Relaxed structures: PtGeTe

Films of PtGeTe with (010) faces were cut to different thicknesses. Each has the bulk's composition, and bare surfaces. Indices refer to the conventional cell of the ordered crystal (Pca21). The in-plane lattice was held at the bulk's, and all atoms relaxed.

The (010) surface of PtGeTe (Pca21), 6.3 Å film, relaxed in r2SCAN:
12
Lattice="6.2787 0 0 0 6.2919 0 0 0 17.567" pbc="T T F"
Te 2.363 3.901 6.481
Te 5.502 5.537 6.481
Pt 3.164 0.018 7.462
Pt 0.025 3.128 7.462
Ge 0.868 0.834 7.889
Ge 4.008 2.312 7.889
Ge 0.868 3.98 9.678
Ge 4.008 5.458 9.678
Pt 3.164 3.164 10.105
Pt 0.025 6.274 10.105
Te 2.363 0.755 11.086
Te 5.502 2.391 11.086

The (010) surface of PtGeTe (Pca21), 6.3 Å film, relaxed in PBEsol:
12
Lattice="6.2396 0 0 0 6.2526 0 0 0 17.567" pbc="T T F"
Te 2.343 3.892 6.512
Te 5.462 5.487 6.512
Pt 3.141 0.007 7.471
Pt 0.021 3.119 7.471
Ge 0.872 0.847 7.892
Ge 3.992 2.28 7.892
Ge 0.872 3.973 9.675
Ge 3.992 5.406 9.675
Pt 3.141 3.133 10.096
Pt 0.021 6.246 10.096
Te 2.343 0.766 11.055
Te 5.462 2.361 11.055

The (010) surface of PtGeTe (Pca21), 12.6 Å film, relaxed in r2SCAN:
24
Lattice="6.2787 0 0 0 6.2919 0 0 0 23.8533" pbc="T T F"
Te 2.283 3.899 6.391
Te 5.423 5.539 6.391
Pt 3.096 0.038 7.41
Pt 6.236 3.108 7.41
Ge 0.761 0.785 7.925
Ge 3.9 2.361 7.925
Ge 0.94 3.964 9.509
Ge 4.08 5.474 9.509
Pt 3.206 3.224 10.19
Pt 0.067 6.214 10.19
Te 2.505 0.746 11.018
Te 5.644 2.4 11.018
Te 2.505 3.892 12.835
Te 5.644 5.546 12.835
Pt 3.206 0.078 13.663
Pt 0.067 3.068 13.663
Ge 0.94 0.818 14.345
Ge 4.08 2.328 14.345
Ge 0.761 3.931 15.929
Ge 3.9 5.507 15.929
Pt 3.096 3.184 16.443
Pt 6.236 6.254 16.443
Te 2.283 0.753 17.462
Te 5.423 2.393 17.462

The (010) surface of PtGeTe (Pca21), 12.6 Å film, relaxed in PBEsol:
24
Lattice="6.2396 0 0 0 6.2526 0 0 0 23.8533" pbc="T T F"
Te 2.228 3.91 6.46
Te 5.348 5.469 6.46
Pt 3.042 0.029 7.461
Pt 6.161 3.097 7.461
Ge 0.73 0.798 7.965
Ge 3.85 2.329 7.965
Ge 0.977 3.955 9.529
Ge 4.097 5.424 9.529
Pt 3.217 3.2 10.23
Pt 0.097 6.179 10.23
Te 2.518 0.747 11.044
Te 5.638 2.38 11.044
Te 2.518 3.873 12.81
Te 5.638 5.506 12.81
Pt 3.217 0.074 13.623
Pt 0.097 3.053 13.623
Ge 0.977 0.829 14.325
Ge 4.097 2.297 14.325
Ge 0.73 3.924 15.888
Ge 3.85 5.455 15.888
Pt 3.042 3.155 16.392
Pt 6.161 6.223 16.392
Te 2.228 0.784 17.393
Te 5.348 2.342 17.393

The (010) surface of PtGeTe (Pca21), 18.9 Å film, relaxed in r2SCAN:
36
Lattice="6.2787 0 0 0 6.2919 0 0 0 30.1396" pbc="T T F"
Te 2.259 3.897 6.368
Te 5.399 5.541 6.368
Pt 3.073 0.04 7.389
Pt 6.212 3.106 7.389
Ge 0.739 0.785 7.905
Ge 3.878 2.361 7.905
Ge 0.919 3.967 9.48
Ge 4.059 5.47 9.48
Pt 3.183 3.223 10.169
Pt 0.044 6.215 10.169
Te 2.483 0.744 11.003
Te 5.623 2.402 11.003
Te 2.475 3.893 12.782
Te 5.614 5.545 12.782
Pt 3.183 0.094 13.611
Pt 0.044 3.052 13.611
Ge 0.872 0.793 14.322
Ge 4.011 2.353 14.322
Ge 0.872 3.939 15.817
Ge 4.011 5.499 15.817
Pt 3.183 3.24 16.528
Pt 0.044 6.198 16.528
Te 2.475 0.747 17.358
Te 5.614 2.399 17.358
Te 2.483 3.89 19.136
Te 5.623 5.548 19.136
Pt 3.183 0.077 19.971
Pt 0.044 3.069 19.971
Ge 0.919 0.821 20.66
Ge 4.059 2.324 20.66
Ge 0.739 3.931 22.235
Ge 3.878 5.507 22.235
Pt 3.073 3.185 22.751
Pt 6.212 6.252 22.751
Te 2.259 0.751 23.771
Te 5.399 2.395 23.771

The (010) surface of PtGeTe (Pca21), 18.9 Å film, relaxed in PBEsol:
36
Lattice="6.2396 0 0 0 6.2526 0 0 0 30.1396" pbc="T T F"
Te 2.196 3.908 6.462
Te 5.316 5.471 6.462
Pt 3.009 0.031 7.465
Pt 6.129 3.095 7.465
Ge 0.698 0.798 7.973
Ge 3.818 2.328 7.973
Ge 0.938 3.956 9.531
Ge 4.058 5.423 9.531
Pt 3.178 3.199 10.235
Pt 0.059 6.18 10.235
Te 2.477 0.748 11.059
Te 5.597 2.379 11.059
Te 2.48 3.876 12.794
Te 5.6 5.503 12.794
Pt 3.189 0.091 13.613
Pt 0.069 3.035 13.613
Ge 0.901 0.798 14.334
Ge 4.02 2.329 14.334
Ge 0.901 3.924 15.806
Ge 4.02 5.455 15.806
Pt 3.189 3.218 16.527
Pt 0.069 6.161 16.527
Te 2.48 0.75 17.345
Te 5.6 2.376 17.345
Te 2.477 3.874 19.08
Te 5.597 5.505 19.08
Pt 3.178 0.073 19.904
Pt 0.059 3.054 19.904
Ge 0.938 0.83 20.609
Ge 4.058 2.297 20.609
Ge 0.698 3.924 22.167
Ge 3.818 5.454 22.167
Pt 3.009 3.157 22.675
Pt 6.129 6.222 22.675
Te 2.196 0.782 23.678
Te 5.316 2.344 23.678
